Crystal record: Hf4SnC3 (P63/mmc)

Hf4SnC3 was modelled from Hf4GaC3 (P63/mmc) by replacing Ga by In, then replacing In by Sn.

The geometry is from r2SCAN (VASP, 520 eV cutoff) under symmetry constraints. Values from PBEsol (GPAW) and the machine-learned potential PET-OMAD-S follow a separate relaxation.

Computing times, on virtual CPUs of a shared Intel Xeon server
Method | k-points | One run
r2SCAN (VASP) | 11×11×1 | not given
PBEsol (GPAW) | 11×11×1 | 2.5 min on 4 CPUs
TASK (VASP) | 11×11×1 | not given
TPSS (VASP) | 11×11×1 | not given
HSE06 (VASP) | 10×10×1 | not given
PET-OMAD-S | n/a | under 1 s on 1 CPU
One run is the wall time to compute the 16-atom cell from scratch, at fixed geometry with those k-points, plus any analysis of its bands, orbitals and charges, which differs between methods. HSE06 (VASP) takes its exact exchange from every second k-point along each axis.

The formation energy's elemental references include diamond-cubic C. Optical values are for the mean permittivity over polarisations, from direct transitions, broadened by 0.1 eV or more, and lack excitons, local fields and phonons. They have a k-mesh of their own (16×16×2), which can leave them a few per cent off. Free electrons have Gaussian fillings of 0.2 eV here, and an assumed damping of 0.1 eV. In tests on known metals, the reflectance of orange or red light was typically 5 points off, but up to 30 in coloured ones such as copper and gold. In tests on known crystals, the index and extinction at 193 nm were typically 0.1 off, and at times 0.6. The density of states is a broadened average over interpolated bands, and can be 20% or more from the value at the Fermi level itself.

data_Hf4SnC3
_symmetry_space_group_name_H-M 'P63/mmc'
_symmetry_Int_Tables_number 194
_cell_length_a 3.314
_cell_length_b 3.314
_cell_length_c 24.965
_cell_angle_alpha 90
_cell_angle_beta 90
_cell_angle_gamma 120
loop_
_atom_site_label
_atom_site_fract_x
_atom_site_fract_y
_atom_site_fract_z
C1 0 0 0
C2 0.6667 0.3333 0.1086
Sn1 0.3333 0.6667 0.25
Hf1 0 0 0.1542
Hf2 0.3333 0.6667 0.0513

At 0 K, PET-OMAD-S finds no imaginary vibration in a supercell of 64 atoms.

Property | r2SCAN | PBEsol | PET-OMAD-S
Formation energy (eV/atom) | −1.054 | −0.944 | −0.953
Volume per atom (Å³) | 14.84 | 14.67 | 14.66
Reflectance at 589 nm (%) | 51.0 | 49.9 | n/a
Refractive index at 589 nm | 3.19 | 3.21 | n/a
Extinction coefficient at 193 nm | 1.86 | 1.83 | n/a
Bulk modulus (GPa) | n/a | n/a | 166
Density of states within 0.4 eV of E_F (states/eV per atom) | 0.23 | 0.24 | n/a

It has no band gap in r2SCAN, and the states at the Fermi level are mainly Hf d. It has none in HSE06 either.